Crystal record: Mo3ReS8 (Pm)

The starting structure is that of MoS2 (R3m), with 1/4 of the Mo replaced by Re in one ordered arrangement.

We optimised the atoms and lattice with plane-wave PBE+D3(BJ) in VASP, keeping the symmetry.

Computing times, on virtual CPUs of a shared server
Method | k-points | One run
PBE+D3(BJ) (VASP) | 6×10×3 | not given
rSCAN (Quantum ESPRESSO) | 6×10×3 | 5.8 min on 12 CPUs
One run is the wall time to compute the 12-atom cell from scratch, at fixed geometry with those k-points, plus any analysis of its bands, orbitals and charges, which differs between methods.

The density of states is a broadened average over interpolated bands, and can be 20% or more from the value at the Fermi level itself. The formation energy's elemental references include the S8 molecule.

Monoclinic, Pm (No. 6), with a = 5.464 Å, b = 3.138 Å, c = 12.119 Å, β = 98.6°
S 1a (0.290, 0, 0.8741), 1a (0.374, 0, 0.1262), 1b (0.290, 1/2, 0.3696), 1b (0.376, 1/2, 0.6312), 1a (0.790, 0, 0.3696), 1a (0.877, 0, 0.6310), 1b (0.789, 1/2, 0.8645), 1b (0.879, 1/2, 0.1360)
Mo 1a (0.982, 0, 0.0004), 1b (0.000, 1/2, 0.5002), 1a (0.500, 0, 0.5006)
Re 1b (0.519, 1/2, 0.0003)

Property | PBE+D3(BJ)
Formation energy (eV/atom) | −0.855
Volume per atom (Å³) | 17.12
Density of states within 0.4 eV of E_F (states/eV per atom) | 0.24

It has no band gap in PBE+D3(BJ), and the states at the Fermi level are mainly Re d, Mo d and S p.